Relaxed structures from a DFT study of interstitial C in GeSe (Pnma)

They can include metastable forms and reference structures, such as a clean host or a free molecule. Learned potentials proposed many of the starting structures, and made any amorphous part.

A periodic cell (CGe24Se24, charge -2), relaxed in r2SCAN+rVV10:
49
Lattice="0 -3.7969 -9.0978 0 -11.3908 0 -10.9665 0 -4.5489" pbc="T T T"
Ge -9.561 -14.167 -12.993
Se -9.165 -8.517 -11.429
Se -9.073 -4.698 -11.392
Se -9.114 -12.36 -11.244
Ge -6.52 -12.625 -11.062
Ge -6.528 -4.584 -10.926
Ge -6.75 -8.515 -10.639
C -6.5 -14.276 -9.821
Ge -1.275 -12.353 -9.568
Ge -1.33 -4.676 -9.474
Ge -1.382 -8.627 -9.393
Se -3.792 -12.26 -9.168
Se -3.828 -4.92 -9.234
Se -7.053 -10.531 -9.13
Se -7.122 -6.487 -9.096
Se -3.879 -8.601 -8.947
Ge -9.518 -10.452 -8.564
Ge -9.606 -6.631 -8.543
Se -7.907 -2.706 -8.502
Ge -5.106 -2.91 -8.282
Ge -10.587 -2.915 -8.068
Ge -4.167 -10.557 -7.32
Ge -4.152 -6.645 -7.325
Se -9.215 -8.515 -6.887
Se -1.601 -10.493 -6.802
Se -1.605 -6.655 -6.815
Se -1.713 -2.848 -6.777
Se -9.614 -12.17 -6.644
Se -9.636 -4.871 -6.649
Ge -7.089 -4.535 -6.629
Ge -7.073 -12.353 -6.533
Ge -6.731 -8.465 -6.185
Ge -1.204 -12.441 -5.155
Ge -1.182 -8.547 -5.155
Ge -1.28 -4.658 -5.166
Se -7.1 -2.802 -4.765
Se -7.022 -6.555 -4.591
Se -3.688 -12.386 -4.517
Se -7.11 -10.35 -4.534
Se -3.64 -8.555 -4.517
Se -3.719 -4.774 -4.532
Ge -9.474 -2.787 -3.985
Ge -9.408 -6.732 -3.929
Ge -4.029 -10.484 -2.887
Ge -4.27 -2.878 -2.911
Ge -4.111 -6.693 -2.805
Se -1.614 -10.457 -2.169
Se -1.615 -6.63 -2.119
Se -1.737 -2.878 -1.976

A periodic cell (CGe24Se24, charge -1, atomic moments summing to 0.6 μB), relaxed in r2SCAN+rVV10:
49
Lattice="0 -3.7969 -9.0978 0 -11.3908 0 -10.9665 0 -4.5489" pbc="T T T"
Ge -9.668 -14.188 -12.827
Se -9.352 -8.519 -11.377
Se -9.247 -4.658 -11.225
Se -9.33 -12.321 -11.131
Ge -6.884 -8.455 -10.842
Ge -6.812 -4.63 -10.772
Ge -6.814 -12.244 -10.738
Ge -1.289 -12.377 -9.586
Ge -1.217 -4.765 -9.573
Se -3.798 -12.367 -9.075
Se -7.14 -10.327 -9.099
Se -7.152 -6.589 -9.101
Ge -9.532 -2.672 -9.069
Se -3.804 -8.581 -9.022
Se -3.753 -4.826 -9.043
Se -6.978 -2.748 -9.023
Ge -9.64 -6.691 -8.667
Ge -9.632 -10.386 -8.586
Ge -4.208 -10.47 -7.401
Ge -4.212 -6.721 -7.377
Ge -4.17 -2.906 -7.414
Se -9.17 -4.694 -7.071
Se -9.356 -12.309 -6.996
Se -9.345 -8.476 -6.875
Se -1.728 -10.45 -6.75
Se -1.729 -6.683 -6.721
Se -1.705 -2.861 -6.709
Ge -6.958 -12.229 -6.272
Ge -6.886 -8.489 -6.257
Ge -6.672 -4.675 -6.251
C -10.073 -4.814 -5.403
Ge -1.39 -12.316 -5.062
Ge -1.386 -4.784 -5.054
Ge -1.398 -8.573 -5.049
Se -7.292 -2.82 -4.656
Se -7.209 -6.554 -4.631
Se -7.261 -10.348 -4.533
Se -3.874 -8.597 -4.456
Se -3.854 -4.778 -4.457
Se -3.853 -12.401 -4.439
Ge -9.777 -3.111 -4.263
Ge -9.691 -6.461 -4.218
Ge -4.173 -10.507 -2.756
Ge -4.171 -6.698 -2.771
Ge -4.117 -2.901 -2.734
Se -1.635 -6.739 -2.292
Se -1.582 -2.84 -2.262
Se -1.67 -10.465 -2.175
Ge -1.161 -4.807 -0.821

A periodic cell (CGe48Se48, charge -1, atomic moments summing to 0.7 μB), relaxed in r2SCAN+rVV10:
97
Lattice="-10.9665 0 9.0978 10.9665 0 9.0978 0 11.3908 9.0978" pbc="T T T"
Se -1.591 0.962 2.33
Ge -1.344 2.852 4.038
Se 3.846 0.907 4.542
Ge 1.378 4.737 5.073
Ge 1.351 0.863 5.263
Ge -4.14 0.911 6.258
Se -1.616 0.922 6.83
Se 1.662 2.885 6.817
Se 1.639 6.648 6.757
Se -1.601 4.732 6.855
Ge 4.184 2.856 7.391
Ge -1.312 2.815 8.538
Ge -1.334 6.645 8.554
Se -3.819 2.828 9.146
Se 7.137 2.852 9.149
Se 3.874 4.773 9.051
Se -3.837 6.641 9.112
Se -7.01 0.888 9.165
Se 3.953 1.026 9.169
Ge 1.421 0.891 9.514
Ge -9.541 1.016 9.487
Ge 1.351 4.617 9.573
Ge 1.36 8.654 9.585
Ge -4.083 4.745 10.83
Ge 6.873 4.751 10.836
Ge -4.089 8.528 10.83
Ge -4.087 0.931 10.862
Ge 6.872 0.957 10.873
Se 1.884 6.632 11.194
Se -9.343 2.836 11.304
Se 1.632 2.861 11.338
Se -1.535 4.702 11.301
Se -1.539 8.588 11.304
Se 1.633 10.412 11.341
Se -1.583 0.933 11.422
Ge -6.867 2.801 11.918
Ge 4.103 2.895 11.946
Ge -6.815 6.654 11.928
Ge 4.098 10.4 11.927
Ge 4.462 6.647 12.07
Ge -1.141 6.646 12.807
C 0.917 6.642 12.841
Ge -1.291 2.84 13.129
Ge -1.302 10.449 13.132
Se -3.836 2.871 13.648
Se -7.099 4.729 13.613
Se -7.094 8.573 13.62
Se 3.838 1.002 13.661
Se 7.106 2.848 13.693
Se 3.824 4.8 13.66
Se -3.889 6.641 13.697
Se 7.116 6.643 13.739
Se 3.829 8.499 13.653
Se -3.844 10.408 13.654
Ge 1.284 4.971 14.012
Ge 1.287 8.333 13.988
Ge 1.344 1.037 14.39
Ge -4.144 0.978 15.348
Ge 6.849 4.72 15.432
Ge -4.133 4.767 15.36
Ge -4.133 8.509 15.366
Ge 6.847 8.57 15.431
Se -1.624 0.971 15.938
Se -1.616 4.763 15.915
Se -1.618 8.517 15.912
Se 1.569 6.661 16
Se 9.367 8.555 15.96
Se 1.633 2.735 16.215
Se 1.643 10.556 16.175
Ge -6.829 6.644 16.422
Ge 4.108 2.813 16.54
Ge 4.053 6.663 16.464
Ge -6.771 10.432 16.497
Ge 4.107 10.495 16.544
Ge -1.32 2.886 17.628
Ge -1.301 6.639 17.622
Ge -1.304 10.401 17.617
Ge 9.647 10.472 17.649
Se 3.919 4.758 18.219
Se -3.823 6.641 18.228
Se -7.087 8.515 18.156
Se 3.913 8.551 18.225
Se -3.819 10.425 18.241
Se 7.144 10.453 18.25
Ge 1.413 4.76 18.725
Ge 1.406 8.547 18.736
Ge -4.1 8.531 19.929
Se 1.627 10.467 20.419
Se -1.601 4.756 20.537
Se 1.65 6.654 20.464
Se -1.602 8.531 20.533
Ge 4.105 10.506 21.035
Ge -1.338 6.647 22.229
Ge -1.339 10.441 22.23
Se -3.858 10.438 22.783
Ge 1.383 8.564 23.273
Se 1.667 10.401 25.031

A periodic cell (CGe48Se48, charge -1, atomic moments summing to 0.6 μB), relaxed in r2SCAN+rVV10:
97
Lattice="-10.9665 0 9.0978 10.9665 0 9.0978 0 11.3908 9.0978" pbc="T T T"
Se -1.622 0.955 2.351
Ge -1.329 2.85 4.039
Se 3.805 0.911 4.573
Ge 1.317 0.936 5.111
Ge 1.312 4.774 5.131
Ge -4.113 0.928 6.366
Se 1.606 2.848 6.796
Se -1.613 0.937 6.911
Se -1.614 4.756 6.919
Se 1.642 6.639 6.872
Ge 4.115 2.847 7.328
Ge -1.354 2.847 8.62
Ge -1.351 6.667 8.606
Se -7.088 0.976 9.121
Se 3.845 0.958 9.052
Se 7.116 2.838 9.135
Se 3.868 4.738 9.06
Se -3.843 2.844 9.192
Se -3.839 6.642 9.201
Ge 1.401 8.617 9.546
Ge 1.327 0.813 9.574
Ge 1.349 4.884 9.554
Ge -9.597 0.996 9.671
Ge 6.859 0.943 10.836
Ge 6.864 4.737 10.832
Ge -4.023 0.959 10.924
Ge -4.031 4.723 10.932
Ge -4.101 8.559 10.879
Se 1.936 2.847 11.179
Se 1.624 6.647 11.325
Se 1.603 10.451 11.333
Se -1.506 0.923 11.369
Se -9.321 2.861 11.4
Se -1.512 4.768 11.371
Se -1.603 8.557 11.45
Ge 4.117 6.652 11.896
Ge 4.087 10.427 11.934
Ge 4.508 2.856 11.976
Ge -6.872 6.687 11.963
Ge -6.757 2.861 12.053
C 0.957 2.851 12.809
Ge -1.112 2.846 13.034
Ge -1.331 6.644 13.143
Ge -1.362 10.45 13.157
Se 3.909 1.014 13.617
Se 3.907 4.708 13.596
Se 3.831 8.515 13.626
Se -4.153 2.845 13.676
Se -7.162 4.803 13.684
Se -3.862 6.628 13.658
Se 7.105 6.633 13.717
Se -7.144 8.592 13.656
Se -3.87 10.45 13.723
Se 7.134 2.844 13.77
Ge 1.431 1.236 14.016
Ge 1.422 4.49 13.997
Ge 1.333 8.469 14.324
Ge -4.186 0.982 15.352
Ge -4.198 4.705 15.35
Ge -4.14 8.51 15.382
Ge 6.833 8.569 15.382
Ge 6.847 4.762 15.453
Se -1.645 0.972 15.894
Se -1.661 4.719 15.896
Se 1.626 10.447 15.935
Se 1.588 2.868 15.963
Se -1.632 8.523 15.954
Se 9.339 8.549 15.966
Se 1.614 6.701 16.07
Se -9.36 10.407 16.078
Ge 4.099 2.874 16.513
Ge -6.786 6.662 16.496
Ge 4.083 6.67 16.522
Ge -6.884 10.447 16.519
Ge 4.157 10.433 16.481
Ge -1.344 2.845 17.597
Ge -1.342 6.585 17.613
Ge 9.625 10.497 17.616
Ge -1.343 10.405 17.686
Se 3.88 4.759 18.231
Se -3.847 6.637 18.247
Se -7.043 8.536 18.242
Se 3.916 8.579 18.246
Se 7.123 10.442 18.244
Se -3.836 10.434 18.288
Ge 1.395 8.495 18.67
Ge 1.371 4.736 18.778
Ge -4.101 8.524 19.973
Se 1.611 6.661 20.447
Se -1.613 4.737 20.54
Se -1.603 8.525 20.539
Se 1.619 10.45 20.45
Ge 4.114 10.455 21.02
Ge -1.351 6.638 22.247
Ge -1.326 10.439 22.239
Se -3.854 10.452 22.759
Ge 1.319 8.614 23.454

A periodic cell (CGe24Se24, charge -1, atomic moments summing to 0.6 μB), relaxed in r2SCAN+rVV10:
49
Lattice="0 -3.7969 -9.0978 0 -11.3908 0 -10.9665 0 -4.5489" pbc="T T T"
Se -9.26 -12.378 -11.512
Se -9.267 -8.489 -11.51
Se -9.315 -4.755 -11.545
Ge -6.791 -12.312 -10.862
Ge -6.795 -8.488 -10.893
Ge -6.841 -4.697 -10.891
Se -7.175 -10.401 -9.204
Se -7.199 -6.597 -9.216
Se -7.231 -2.836 -9.2
Se -3.984 -12.51 -9.12
Ge -1.692 -8.866 -9.103
Se -4.148 -8.492 -9.12
Se -3.863 -4.831 -9.052
Ge -1.459 -11.987 -9.021
Ge -9.603 -10.414 -8.579
Ge -9.668 -6.626 -8.617
Ge -9.694 -2.86 -8.609
C -2.038 -10.424 -7.778
Ge -4.038 -10.497 -7.494
Ge -4.243 -6.662 -7.343
Ge -4.14 -2.94 -7.348
Se -9.304 -12.338 -6.934
Se -9.317 -8.51 -6.919
Se -9.327 -4.743 -6.916
Se -1.732 -6.77 -6.816
Se -1.694 -2.835 -6.657
Ge -6.808 -12.29 -6.376
Ge -6.831 -8.496 -6.339
Ge -6.831 -4.699 -6.35
Se -1.027 -10.449 -6.182
Ge -1.4 -4.773 -5.133
Ge -1.348 -8.338 -4.853
Se -7.175 -10.414 -4.678
Se -7.176 -6.611 -4.651
Se -7.147 -2.796 -4.679
Se -3.909 -12.369 -4.64
Se -3.808 -8.596 -4.477
Se -3.848 -4.867 -4.509
Ge -1.416 -12.485 -4.391
Ge -9.675 -10.446 -4.123
Ge -9.631 -2.839 -4.141
Ge -9.602 -6.643 -4.025
Ge -4.205 -2.901 -2.928
Ge -4.133 -10.542 -2.823
Ge -4.136 -6.726 -2.746
Se -1.695 -10.572 -2.328
Se -1.753 -2.968 -2.29
Se -1.717 -6.637 -2.002
Ge -1.422 -1.047 -0.677

A periodic cell (CGe24Se24, charge +2), relaxed in HSE06:
49
Lattice="0 -3.7969 -9.0978 0 -11.3908 0 -10.9665 0 -4.5489" pbc="T T T"
Se -9.364 -12.329 -11.501
Se -9.375 -8.511 -11.462
Se -9.274 -4.707 -11.446
Ge -6.962 -12.261 -10.843
Ge -6.959 -8.492 -10.835
Ge -6.806 -4.695 -10.804
Ge -1.366 -8.56 -9.605
Se -3.702 -12.412 -9.175
Se -7.582 -10.421 -9.183
Se -3.87 -8.538 -9.168
Se -7.191 -6.621 -9.153
Ge -1.363 -4.962 -9.213
Se -7.186 -2.782 -9.166
Se -3.888 -4.669 -9.06
Ge -9.678 -6.589 -8.664
Ge -9.625 -2.885 -8.586
Ge -9.721 -10.55 -8.075
Ge -4.135 -10.473 -7.563
Ge -4.145 -6.629 -7.44
Ge -4.086 -2.783 -7.36
Se -1.633 -10.391 -6.994
Se -1.615 -6.528 -7.024
Se -9.272 -4.743 -6.923
Se -9.429 -8.503 -6.84
Se -9.28 -12.448 -6.701
Se -1.526 -2.689 -6.621
Ge -6.855 -8.505 -6.284
Ge -6.802 -4.685 -6.29
Ge -6.765 -12.278 -6.218
Ge -1.566 -12.011 -5.221
Ge -1.244 -4.798 -5.162
Ge -1.162 -8.786 -5.019
Se -7.12 -10.366 -4.554
Se -3.646 -8.652 -4.55
Se -7.18 -6.606 -4.642
Se -7.13 -2.816 -4.559
Se -3.794 -12.364 -4.463
Se -3.687 -4.794 -4.504
Ge -9.639 -6.608 -4.062
C -0.714 -10.639 -3.968
Ge -9.621 -10.442 -4.044
Ge -9.612 -2.812 -4.029
Ge -4.199 -10.439 -2.88
Ge -4.057 -6.739 -2.876
Ge -4 -2.978 -2.747
Se -1.652 -10.626 -2.267
Se -1.589 -6.637 -2.252
Se -1.569 -2.815 -2.087
Ge -1.188 -8.498 -0.631

A periodic cell (CGe24Se24, charge +1, net moment 1 μB), relaxed in HSE06:
49
Lattice="0 -3.7969 -9.0978 0 -11.3908 0 -10.9665 0 -4.5489" pbc="T T T"
Se -9.386 -12.287 -11.529
Se -9.373 -8.466 -11.478
Se -9.317 -4.685 -11.492
Ge -6.995 -12.22 -10.826
Ge -6.962 -8.436 -10.825
Ge -6.857 -4.648 -10.829
Ge -1.389 -8.614 -9.599
Se -3.755 -12.42 -9.157
Se -7.593 -10.354 -9.168
Se -7.23 -6.558 -9.159
Ge -1.445 -4.99 -9.161
Se -3.982 -4.794 -9.178
Se -7.252 -2.745 -9.178
Se -3.893 -8.657 -9.145
Ge -9.721 -6.553 -8.6
Ge -9.714 -2.833 -8.573
Ge -9.693 -10.413 -7.975
Ge -4.188 -6.714 -7.506
Ge -4.058 -10.549 -7.44
Ge -4.108 -2.916 -7.438
Se -1.66 -6.653 -7.081
Se -1.572 -10.477 -6.911
Se -9.277 -4.691 -6.902
Se -1.65 -2.905 -6.915
Se -9.289 -12.399 -6.704
Se -9.328 -8.399 -6.736
Ge -6.773 -4.657 -6.285
Ge -6.748 -12.247 -6.218
Ge -6.767 -8.454 -6.227
Ge -1.284 -4.812 -5.346
Ge -1.213 -12.109 -5.048
Ge -1.207 -8.776 -5.023
Se -7.127 -6.553 -4.596
Se -3.692 -4.836 -4.566
Se -7.11 -2.788 -4.564
Se -3.632 -12.381 -4.486
Se -7.093 -10.351 -4.536
Se -3.67 -8.685 -4.534
Ge -9.62 -10.401 -4.082
Ge -9.632 -6.557 -4.083
Ge -9.607 -2.794 -4.078
C -0.671 -10.441 -3.854
Ge -4.163 -10.522 -2.889
Ge -4.046 -6.746 -2.893
Ge -3.987 -2.958 -2.839
Se -1.591 -6.692 -2.261
Se -1.637 -10.552 -2.183
Se -1.598 -2.877 -2.076
Ge -1.265 -8.498 -0.536

A periodic cell (CGe24Se24), relaxed in HSE06:
49
Lattice="0 -3.7969 -9.0978 0 -11.3908 0 -10.9665 0 -4.5489" pbc="T T T"
Ge -9.615 -14.193 -13.007
Ge -9.709 -10.45 -12.932
Se -9.425 -8.457 -11.355
Se -9.298 -4.727 -11.354
Se -9.534 -12.335 -11.227
Ge -6.975 -12.117 -11.244
Ge -6.82 -4.801 -10.853
Ge -6.925 -8.474 -10.848
Ge -1.315 -8.632 -9.633
Se -3.727 -12.371 -9.246
Se -7.13 -10.391 -9.238
Se -3.792 -4.965 -9.238
Se -7.15 -2.805 -9.22
Se -3.805 -8.67 -9.079
Se -7.135 -6.613 -9.102
Ge -9.514 -10.437 -8.528
Ge -9.576 -6.598 -8.49
Ge -9.661 -2.844 -8.479
Ge -4.228 -2.966 -7.984
C -6.168 -2.938 -7.562
Ge -4.23 -10.571 -7.418
Ge -4.254 -6.809 -7.388
Se -9.082 -12.373 -6.899
Se -9.152 -4.675 -6.853
Se -9.264 -8.499 -6.798
Se -1.76 -10.563 -6.726
Se -1.776 -6.778 -6.742
Se -2.128 -2.972 -6.749
Ge -6.581 -12.6 -6.416
Ge -6.664 -4.586 -6.369
Ge -6.861 -8.451 -5.921
Ge -1.527 -12.466 -5.08
Ge -1.368 -8.659 -5.059
Ge -1.517 -4.885 -5.08
Se -3.837 -8.691 -4.475
Se -3.928 -4.906 -4.488
Se -7.081 -2.841 -4.483
Se -3.941 -12.465 -4.433
Se -7.203 -10.347 -4.345
Se -7.202 -6.625 -4.203
Ge -9.553 -2.801 -4.017
Ge -4.157 -10.566 -2.768
Ge -4.17 -6.808 -2.798
Ge -4.186 -3.029 -2.788
Se -1.609 -10.576 -2.294
Se -1.655 -6.7 -2.275
Se -1.631 -2.959 -2.231
Ge -1.141 -8.646 -0.667
Ge -1.233 -1.048 -0.605

A periodic cell (CGe24Se24, charge -1, net moment 1 μB), relaxed in HSE06:
49
Lattice="0 -3.7969 -9.0978 0 -11.3908 0 -10.9665 0 -4.5489" pbc="T T T"
Se -9.615 -12.266 -11.482
Se -9.355 -8.493 -11.462
Se -9.463 -4.77 -11.527
Ge -7.184 -12.552 -10.956
Ge -6.887 -8.503 -10.881
Ge -7.085 -4.434 -10.82
C -7.638 -2.795 -9.697
Ge -1.355 -8.568 -9.628
Se -7.209 -10.482 -9.272
Se -7.166 -6.532 -9.213
Se -3.622 -12.384 -9.03
Se -3.814 -8.592 -9.004
Se -3.695 -4.795 -9.023
Ge -9.453 -2.858 -8.821
Ge -9.595 -10.367 -8.585
Ge -9.568 -6.663 -8.592
Se -6.455 -2.755 -8.215
Ge -4.124 -10.523 -7.352
Ge -3.866 -2.893 -7.359
Ge -4.128 -6.685 -7.331
Se -9.3 -12.377 -7.058
Se -9.258 -4.679 -7.045
Se -9.219 -8.505 -6.842
Se -1.672 -10.445 -6.686
Se -1.668 -6.694 -6.697
Se -1.469 -2.881 -6.689
Ge -6.808 -4.718 -6.383
Ge -6.903 -12.259 -6.338
Ge -6.798 -8.496 -6.027
Ge -1.29 -12.333 -5.003
Ge -1.372 -8.566 -4.995
Ge -1.284 -4.811 -5
Se -7.172 -2.82 -4.661
Se -3.784 -12.384 -4.483
Se -3.856 -8.598 -4.465
Se -3.781 -4.785 -4.507
Se -7.302 -10.372 -4.414
Se -7.156 -6.641 -4.381
Ge -9.784 -10.395 -4.061
Ge -9.633 -6.592 -4.066
Ge -9.62 -2.869 -4.124
Ge -4.13 -10.513 -2.769
Ge -4.198 -6.675 -2.822
Ge -4.167 -2.907 -2.832
Se -1.627 -10.469 -2.209
Se -1.697 -6.643 -2.243
Se -1.691 -2.888 -2.216
Ge -1.206 -8.516 -0.588
Ge -1.263 -1.004 -0.564

A periodic cell (CGe24Se24, charge -2), relaxed in HSE06:
49
Lattice="0 -3.7969 -9.0978 0 -11.3908 0 -10.9665 0 -4.5489" pbc="T T T"
Se -9.477 -4.789 -11.565
Se -9.625 -12.26 -11.532
Se -9.342 -8.486 -11.481
Ge -7.213 -12.598 -10.922
Ge -6.887 -8.508 -10.855
Ge -7.119 -4.382 -10.802
C -7.782 -2.802 -9.657
Ge -1.377 -8.558 -9.616
Se -7.211 -10.474 -9.244
Se -7.181 -6.543 -9.207
Se -3.616 -12.385 -8.997
Se -3.833 -8.591 -8.998
Se -3.648 -4.789 -8.974
Ge -9.616 -2.86 -8.88
Ge -9.563 -6.657 -8.555
Ge -9.581 -10.37 -8.538
Se -6.447 -2.791 -8.277
Ge -4.122 -10.515 -7.33
Ge -4.118 -6.684 -7.314
Ge -3.859 -2.884 -7.288
Se -9.284 -12.394 -7.054
Se -9.255 -4.661 -7.046
Se -9.223 -8.496 -6.797
Se -1.664 -10.413 -6.701
Se -1.662 -6.7 -6.679
Se -1.441 -2.888 -6.691
Ge -6.803 -4.686 -6.451
Ge -6.861 -12.331 -6.44
Ge -6.787 -8.507 -6.019
Ge -1.233 -12.333 -5.036
Ge -1.376 -8.561 -4.98
Ge -1.26 -4.792 -4.984
Se -7.124 -2.827 -4.678
Se -3.754 -12.371 -4.491
Se -3.785 -4.769 -4.501
Se -7.258 -10.384 -4.416
Se -3.867 -8.606 -4.447
Se -7.115 -6.65 -4.377
Ge -9.573 -2.871 -4.162
Ge -9.727 -10.409 -4.111
Ge -9.582 -6.576 -4.098
Ge -4.209 -2.881 -2.852
Ge -4.151 -10.526 -2.76
Ge -4.236 -6.664 -2.827
Se -1.643 -10.468 -2.199
Se -1.727 -6.636 -2.221
Se -1.719 -2.889 -2.222
Ge -1.212 -8.513 -0.576
Ge -1.236 -1.018 -0.571

A periodic cell (CGe24Se24, charge +4), relaxed in HSE06:
49
Lattice="0 -3.7969 -9.0978 0 -11.3908 0 -10.9665 0 -4.5489" pbc="T T T"
Ge -9.741 -14.194 -13.011
Ge -9.675 -6.579 -13.029
Se -9.411 -12.275 -11.407
Se -9.43 -8.485 -11.411
Se -9.336 -4.703 -11.363
Ge -6.969 -12.259 -10.87
Ge -6.966 -8.438 -10.883
Ge -6.842 -4.677 -10.831
Se -7.524 -10.354 -9.25
Se -3.74 -8.538 -9.261
Se -3.58 -12.537 -9.225
Se -7.092 -6.588 -9.151
Se -7.116 -2.769 -9.167
Se -3.236 -4.83 -8.797
Ge -9.563 -6.52 -8.708
Ge -9.564 -2.918 -8.715
Ge -9.72 -10.396 -8.223
Ge -4.319 -10.553 -7.802
Ge -4.064 -6.755 -7.402
Ge -3.879 -2.871 -7.319
Se -1.859 -10.433 -7.073
Se -9.367 -12.361 -6.898
Se -9.427 -8.435 -6.886
Se -9.271 -4.709 -6.94
Se -1.567 -6.82 -6.505
Se -1.417 -2.693 -6.415
Ge -6.828 -4.666 -6.266
Ge -6.858 -12.233 -6.18
Ge -6.901 -8.497 -6.241
Ge -1.651 -11.976 -5.247
Ge -1.669 -8.885 -5.211
Ge -1.314 -4.809 -4.751
Se -7.221 -6.587 -4.607
Se -7.232 -2.776 -4.563
Se -7.274 -10.354 -4.527
Se -3.842 -12.353 -4.432
Se -3.919 -8.708 -4.382
Se -3.814 -4.779 -4.425
C -0.755 -10.461 -4.091
Ge -9.665 -6.593 -4.019
Ge -4.252 -10.574 -2.699
Ge -4.15 -6.674 -2.736
Ge -4.022 -2.948 -2.669
Se -1.625 -6.691 -2.368
Se -1.503 -2.894 -2.364
Se -1.613 -10.516 -2.346
Ge -1.066 -8.464 -0.683
Ge -1.202 -4.786 -0.68
Ge -0.765 -1.145 -0.684

A periodic cell (CGe24Se24, charge +3, net moment 1 μB), relaxed in HSE06:
49
Lattice="0 -3.7969 -9.0978 0 -11.3908 0 -10.9665 0 -4.5489" pbc="T T T"
Ge -9.668 -14.231 -13.061
Ge -9.656 -6.599 -13.057
Se -9.398 -12.302 -11.446
Se -9.429 -8.517 -11.411
Se -9.308 -4.708 -11.377
Ge -6.981 -12.263 -10.841
Ge -6.99 -8.469 -10.845
Ge -6.83 -4.691 -10.808
Se -3.636 -12.46 -9.204
Se -7.554 -10.399 -9.188
Se -3.767 -8.53 -9.224
Se -7.154 -2.778 -9.154
Se -7.173 -6.607 -9.14
Se -3.627 -4.724 -9.03
Ge -9.645 -6.567 -8.662
Ge -9.6 -2.9 -8.635
Ge -9.702 -10.518 -8.102
Ge -4.205 -10.495 -7.68
Ge -4.073 -6.679 -7.44
Ge -3.993 -2.824 -7.371
Se -1.724 -10.393 -7.02
Se -9.281 -4.729 -6.921
Se -9.429 -8.489 -6.839
Se -1.59 -6.612 -6.788
Se -9.329 -12.432 -6.728
Se -1.471 -2.697 -6.531
Ge -6.873 -8.5 -6.253
Ge -6.819 -4.672 -6.265
Ge -6.812 -12.272 -6.177
Ge -1.593 -12.003 -5.243
Ge -1.333 -8.789 -5.123
Ge -1.286 -4.816 -4.978
Se -7.206 -6.595 -4.618
Se -3.808 -12.365 -4.467
Se -7.176 -10.36 -4.522
Se -3.727 -8.651 -4.492
Se -3.759 -4.799 -4.47
Se -7.174 -2.81 -4.534
C -0.705 -10.608 -4.009
Ge -9.656 -6.607 -4.036
Ge -4.262 -10.488 -2.854
Ge -4.087 -6.715 -2.805
Ge -4.039 -2.97 -2.735
Se -1.65 -10.573 -2.313
Se -1.587 -6.657 -2.311
Se -1.556 -2.857 -2.277
Ge -1.116 -8.464 -0.646
Ge -1.252 -4.752 -0.611
Ge -1.129 -1.131 -0.469

A periodic cell (CGe24Se24, net moment 2 μB), relaxed in HSE06:
49
Lattice="0 -3.7969 -9.0978 0 -11.3908 0 -10.9665 0 -4.5489" pbc="T T T"
Se -9.258 -4.702 -11.457
Se -9.223 -12.294 -11.449
Se -9.229 -8.515 -11.432
Ge -6.752 -12.252 -10.825
Ge -6.757 -8.494 -10.804
Ge -6.798 -4.685 -10.773
Ge -1.311 -12.291 -9.612
Ge -1.324 -8.592 -9.628
Se -7.136 -10.392 -9.18
Ge -1.421 -4.963 -9.151
Se -3.799 -12.419 -9.132
Se -3.824 -8.618 -9.14
Se -7.155 -6.609 -9.119
Se -3.953 -4.797 -9.122
Se -7.186 -2.763 -9.149
Ge -9.655 -6.596 -8.628
Ge -9.679 -2.805 -8.616
Ge -9.758 -10.401 -8.294
Ge -4.158 -10.517 -7.472
Ge -4.137 -6.722 -7.458
Ge -4.127 -2.918 -7.393
Se -1.608 -6.643 -7.042
Se -1.646 -10.457 -6.868
Se -9.307 -4.698 -6.947
Se -1.667 -2.896 -6.899
Se -9.377 -12.343 -6.826
Se -9.374 -8.449 -6.825
Ge -6.863 -12.262 -6.359
Ge -6.82 -4.667 -6.357
Ge -6.848 -8.473 -6.339
Ge -1.267 -4.788 -5.314
Ge -1.352 -12.051 -4.97
Ge -1.341 -8.785 -4.95
Se -7.136 -6.574 -4.667
Se -7.146 -2.778 -4.675
Se -7.129 -10.382 -4.649
Se -3.758 -12.352 -4.462
Se -3.796 -8.652 -4.485
Se -3.691 -4.805 -4.548
Ge -9.59 -10.385 -4.025
Ge -9.584 -6.606 -4.015
Ge -9.58 -2.843 -4.008
C -0.862 -10.424 -3.76
Ge -4.326 -10.495 -2.851
Ge -4.087 -6.694 -2.865
Ge -4.012 -2.942 -2.809
Se -1.623 -6.693 -2.261
Se -1.799 -10.532 -2.103
Se -1.591 -2.85 -2.1

A periodic cell (CGe24Se24, charge +2), relaxed in DD-RSH-CAM:
49
Lattice="0 -3.7969 -9.0978 0 -11.3908 0 -10.9665 0 -4.5489" pbc="T T T"
Se -9.363 -12.324 -11.499
Se -9.374 -8.508 -11.457
Se -9.277 -4.708 -11.447
Ge -6.948 -12.258 -10.842
Ge -6.942 -8.476 -10.84
Ge -6.798 -4.687 -10.807
Ge -1.358 -8.566 -9.598
Se -3.712 -12.423 -9.175
Se -7.56 -10.405 -9.187
Se -3.88 -8.55 -9.176
Ge -1.37 -4.959 -9.202
Se -7.184 -2.78 -9.16
Se -7.177 -6.609 -9.149
Se -3.91 -4.692 -9.069
Ge -9.681 -6.586 -8.667
Ge -9.643 -2.871 -8.595
Ge -9.706 -10.534 -8.064
Ge -4.144 -10.484 -7.56
Ge -4.166 -6.649 -7.446
Ge -4.102 -2.806 -7.361
Se -1.631 -10.402 -6.985
Se -1.616 -6.553 -7.014
Se -9.269 -4.733 -6.932
Se -9.412 -8.483 -6.831
Se -9.279 -12.448 -6.701
Se -1.536 -2.724 -6.666
Ge -6.827 -8.492 -6.275
Ge -6.79 -4.68 -6.285
Ge -6.752 -12.272 -6.222
Ge -1.521 -12.04 -5.209
Ge -1.243 -4.794 -5.172
Ge -1.189 -8.777 -5.033
Se -7.175 -6.597 -4.627
Se -7.126 -2.809 -4.556
Se -3.783 -12.373 -4.471
Se -7.108 -10.363 -4.548
Se -3.671 -8.657 -4.544
Se -3.697 -4.799 -4.506
Ge -9.654 -6.603 -4.062
C -0.706 -10.607 -3.969
Ge -9.626 -10.439 -4.049
Ge -9.619 -2.812 -4.033
Ge -4.22 -10.456 -2.879
Ge -4.066 -6.739 -2.867
Ge -4.015 -2.972 -2.753
Se -1.648 -10.621 -2.267
Se -1.584 -6.638 -2.256
Se -1.579 -2.813 -2.075
Ge -1.183 -8.498 -0.622
